Crystal record: RhGa4 (P-421c)

The starting structure is a calculated one from the Alexandria database (agm003297945).

Our DFT code relaxed the cell in r2SCAN, with our DFT code's soft PAW datasets, plane waves to 500 eV, Gaussian smearing of 0.1 eV. A copy was also relaxed with PBEsol (our DFT code) and the machine-learned potential PET-OMat-S.

Computing times, on virtual CPUs of a shared AMD EPYC server
Method | k-points | One run
r2SCAN (our DFT code) | 6×6×5 | 70 s on 1 CPU
r2SCAN (GPAW) | 6×6×5 | not given
PBEsol (our DFT code) | 6×6×5 | 46 s on 1 CPU
OFR2 (VASP) | 6×6×5 | not given
SCAN (GPAW) | 6×6×5 | not given
HSE06 (our DFT code) | 6×6×5 | 86 s on 6 CPUs
HSE12 (our DFT code) | 6×6×5 | 88 s on 6 CPUs
PET-OMat-S | n/a | under 1 s on 1 CPU
PBEsol+DMFT (w2dynamics) | 8×8×6 | not given
One run is the wall time to compute the 10-atom cell from scratch, at fixed geometry with those k-points, plus any analysis of its bands, orbitals and charges, which differs between methods. DMFT's k-points and times are for primitive cells, which can have fewer atoms, and one run covers its bands and all the iterations of its loop.

The density of states is a broadened average over interpolated bands, and can be 20% or more from the value at the Fermi level itself.

The crystal is tetragonal (P-421c). Its primitive cell in POSCAR format:
RhGa4
1.0
4.9505 0 0
0 4.9505 0
0 0 6.5582
Ga Rh
8 2
Direct
0.1025 0.2542 0.341
0.2542 0.8975 0.659
0.8975 0.7458 0.341
0.7458 0.1025 0.659
0.6025 0.2458 0.159
0.7542 0.6025 0.841
0.3975 0.7542 0.159
0.2458 0.3975 0.841
0 0 0
0.5 0.5 0.5

Method | Formation energy (eV/atom) | Volume per atom (Å³) | Density of states at E_F (states/eV per atom) | Highest phonon at Γ (cm⁻¹)
r2SCAN | −0.288 | 16.07 | 0.26 | n/a
PBEsol | −0.320 | 15.96 | 0.28 | 253
PET-OMat-S | −0.280 | 16.81 | n/a | 234

It has no band gap in r2SCAN, and the states at the Fermi level are mainly Ga p and Rh d. It has none in HSE06 or HSE12 either. Dynamical mean-field theory (PBEsol+DMFT in w2dynamics; U = 4.5 eV and J = 0.67 eV on Rh d) describes the paramagnet at 600 K. Such results depend on U and J. The paramagnet is a Fermi liquid. It has a mass enhancement of 1.0 and no large unscreened d moment.

At 0 K, PBEsol finds it unstable against strain.